Computed properties of Y2Fe3RuAs2P2 (C2)

Y2Fe3RuAs2P2 was modelled from LaRu2AsP (I4mm) by replacing La by Y, then replacing 75% of the Ru by Fe in an ordered pattern.

How was it computed?
We optimised the atoms and lattice with plane-wave r2SCAN in our DFT code, keeping the symmetry. For comparison we relaxed it with the hybrid HSE06 (our DFT code) and PBEsol (our DFT code).

Computing times, on virtual CPUs of a shared AMD EPYC server
Method | k-points | One run
r2SCAN (our DFT code) | 6×6×5 | 1.9 min on 1 CPU
r2SCAN (VASP) | 6×6×5 | not given
PBEsol (our DFT code) | 6×6×5 | 74 s on 1 CPU
r2SCAN (our DFT code, second run) | 6×6×5 | 54 s on 1 CPU
mBEEF (VASP) | 6×6×5 | not given
HSE06 (our DFT code) | 6×6×5 | 2 min on 4 CPUs
HISS+SOC (our DFT code) | 6×6×5 | 7.9 min on 16 CPUs
PBEsol+DMFT (w2dynamics) | 6×8×8 | not given
One run is the wall time to compute the 10-atom cell from scratch, at fixed geometry with those k-points, plus any analysis of its bands, orbitals and charges, which differs between methods. DMFT's k-points and times are for primitive cells, which can have fewer atoms, and one run covers its bands and all the iterations of its loop.

The properties listed below are for a state with no moment on Fe. The formation energy's elemental references include orthorhombic P. HSE06 tends to make a metal's bands too wide and its moments too large, so a GGA is often nearer to measurement. The density of states is a broadened average over interpolated bands, and can be 20% or more from the value at the Fermi level itself.

What does the calculation predict?
Formation energy (eV/atom): r2SCAN gives −0.752, HSE06 gives −0.590, PBEsol gives −0.918
Volume per atom (Å³): r2SCAN gives 15.14, HSE06 gives 14.82, PBEsol gives 14.81
Density of states within 0.4 eV of E_F (states/eV per atom): r2SCAN gives 0.44, HSE06 gives 0.26, PBEsol gives 0.54

It has no band gap in r2SCAN. It has none in HSE06 or HISS+SOC either. Dynamical mean-field theory (PBEsol+DMFT in w2dynamics; U = 6.6 eV and J = 0.82 eV on Fe d; U = 4.7 eV and J = 0.62 eV on Ru d; a static U of 2 eV on As p and 2 eV on P p) describes the paramagnet at 600 K. Such results depend on U and J, and some true Mott insulators stay metals. The paramagnet is a Fermi liquid. It has a mass enhancement of 1.3 and no large unscreened d moment.

What is known of its stability?
At 0 K, the machine-learned potential MACE-MPA-0 finds no imaginary vibration in a supercell of 80 atoms. Its r2SCAN energy of mixing from YRu2AsP and YFe2AsP in the I4mm structure is +17 meV/atom.

Where are the atoms?
Monoclinic, C2 (No. 5), with a = 5.551 Å, b = 9.831 Å, c = 5.547 Å, β = 90.0°
P 4c (0.242, 0.614, 0.242)
As 4c (0.242, 0.380, 0.758)
Fe 2a (0, 0.010, 0), 2b (0, 0.510, 1/2), 2a (0, 0.509, 0)
Ru 2b (0, 0.009, 1/2)
Y 4c (0.253, 0.249, 0.250)